Relaxed structures: PtPdSi

In PtPdSi, one Pd atom in 8 was replaced by Zn, In or Au. All runs used one cell of 24 atoms, in which the atoms and the lattice relaxed.

Zn substituting for Pd in PtPdSi (C2/m), 1 in 8, relaxed in PBEsol (VASP):
24
Lattice="0 8.0196 0 4.4153 0 6.7112 6.9439 -4.0098 0.223" pbc="T T T"
Pt 2.293 2.015 0.921
Pt 2.293 6.004 0.921
Pt 5.759 0 1.024
Pt 5.747 4.01 1.032
Si 1.106 0 1.612
Si 1.086 4.01 1.649
Si 4.586 -1.989 1.761
Si 4.586 1.989 1.761
Pd 3.361 0 2.608
Pd 3.391 4.01 2.589
Pd 6.878 -2.031 2.721
Pd 6.878 2.031 2.721
Pd 4.49 2.015 4.229
Pd 4.49 6.004 4.229
Pd 7.98 0 4.341
Zn 7.968 4.01 4.346
Si 3.348 0 5.07
Si 6.763 -1.972 5.18
Si 6.763 1.972 5.18
Si 10.254 0 5.302
Pt 5.6 0 5.911
Pt 5.635 4.01 5.887
Pt 9.055 -2.035 5.996
Pt 9.055 2.035 5.996

In substituting for Pd in PtPdSi (C2/m), 1 in 8, relaxed in PBEsol (VASP):
24
Lattice="0 8.0623 0 4.4378 0 6.7665 6.9903 -4.0312 0.2168" pbc="T T T"
Pt 2.312 2.035 0.934
Pt 2.312 6.028 0.934
Pt 5.797 0 1.02
Pt 5.773 4.031 1.042
Si 1.113 0 1.538
Si 1.092 4.031 1.663
Si 4.614 -1.999 1.772
Si 4.614 1.999 1.772
Pd 3.413 0 2.613
Pd 3.411 4.031 2.612
Pd 6.905 -2.014 2.722
Pd 6.905 2.014 2.722
Pd 4.512 2.033 4.259
In 8.019 4.031 4.341
Pd 4.512 6.029 4.259
Pd 8.039 0 4.368
Si 3.427 0 5.149
Si 6.772 -1.929 5.252
Si 10.317 0 5.338
Si 6.772 1.929 5.252
Pt 5.632 0 5.954
Pt 5.647 4.031 5.951
Pt 9.119 -2.029 6.058
Pt 9.119 2.029 6.058

Au substituting for Pd in PtPdSi (C2/m), 1 in 8, relaxed in PBEsol (VASP):
24
Lattice="0 7.851 0 4.3142 0 6.563 7.1418 -3.9255 -0.0157" pbc="T T T"
Pt 5.875 0 0.836
Pt 2.31 1.968 0.845
Pt 5.866 3.925 0.84
Pt 2.31 5.883 0.845
Si 4.631 -1.961 1.605
Si 1.063 0 1.551
Si 4.631 1.961 1.605
Si 1.061 3.925 1.61
Pd 6.958 -1.964 2.475
Pd 3.397 0 2.477
Pd 6.958 1.964 2.475
Pd 3.386 3.925 2.484
Au 8.077 3.925 4.05
Pd 8.072 0 4.062
Pd 4.494 1.966 4.074
Pd 4.494 5.885 4.074
Si 10.393 0 4.938
Si 6.799 -1.933 4.963
Si 3.302 0 4.978
Si 6.799 1.933 4.963
Pt 9.149 -1.963 5.704
Pt 5.588 0 5.708
Pt 9.149 1.963 5.704
Pt 5.57 3.925 5.718
